Relaxed structures: MnPt3

In MnPt3, every Mn atom was replaced by Cd or In. Each began in the structure of MnPt3, and the atoms and the lattice relaxed within its symmetry.

MnPt3 (Pm-3m), spin-polarized, relaxed in revPBE (SIESTA):
{"group": "Pm-3m", "cell": {"a": 3.95}, "sites": [["Mn", "1a", 0, 0, 0], ["Pt", "3c", 0, 0.5, 0.5]]}

CdPt3 (Pm-3m), relaxed in PBE (VASP):
{"group": "Pm-3m", "cell": {"a": 4.04}, "sites": [["Cd", "1a", 0, 0, 0], ["Pt", "3c", 0, 0.5, 0.5]]}

CdPt3 (Pm-3m), relaxed in AM05 (Quantum ESPRESSO):
{"group": "Pm-3m", "cell": {"a": 3.971}, "sites": [["Cd", "1a", 0, 0, 0], ["Pt", "3c", 0, 0.5, 0.5]]}

CdPt3 (Pm-3m), relaxed in r2SCAN+rVV10 (VASP):
{"group": "Pm-3m", "cell": {"a": 3.999}, "sites": [["Cd", "1a", 0, 0, 0], ["Pt", "3c", 0, 0.5, 0.5]]}

InPt3 (Pm-3m), relaxed in AM05 (Quantum ESPRESSO):
{"group": "Pm-3m", "cell": {"a": 3.983}, "sites": [["In", "1a", 0, 0, 0], ["Pt", "3c", 0, 0.5, 0.5]]}

InPt3 (Pm-3m), relaxed in revPBE (SIESTA):
{"group": "Pm-3m", "cell": {"a": 4.078}, "sites": [["In", "1a", 0, 0, 0], ["Pt", "3c", 0, 0.5, 0.5]]}

CdPt3 (Pm-3m), held on the lattice of MnPt3, relaxed in PBE (VASP):
{"group": "Pm-3m", "cell": {"a": 3.926}, "sites": [["Cd", "1a", 0, 0, 0], ["Pt", "3c", 0, 0.5, 0.5]]}

CdPt3 (Pm-3m), held on the lattice of MnPt3, relaxed in AM05 (Quantum ESPRESSO):
{"group": "Pm-3m", "cell": {"a": 3.865}, "sites": [["Cd", "1a", 0, 0, 0], ["Pt", "3c", 0, 0.5, 0.5]]}

CdPt3 (Pm-3m), held on the lattice of MnPt3, relaxed in r2SCAN+rVV10 (VASP):
{"group": "Pm-3m", "cell": {"a": 3.901}, "sites": [["Cd", "1a", 0, 0, 0], ["Pt", "3c", 0, 0.5, 0.5]]}
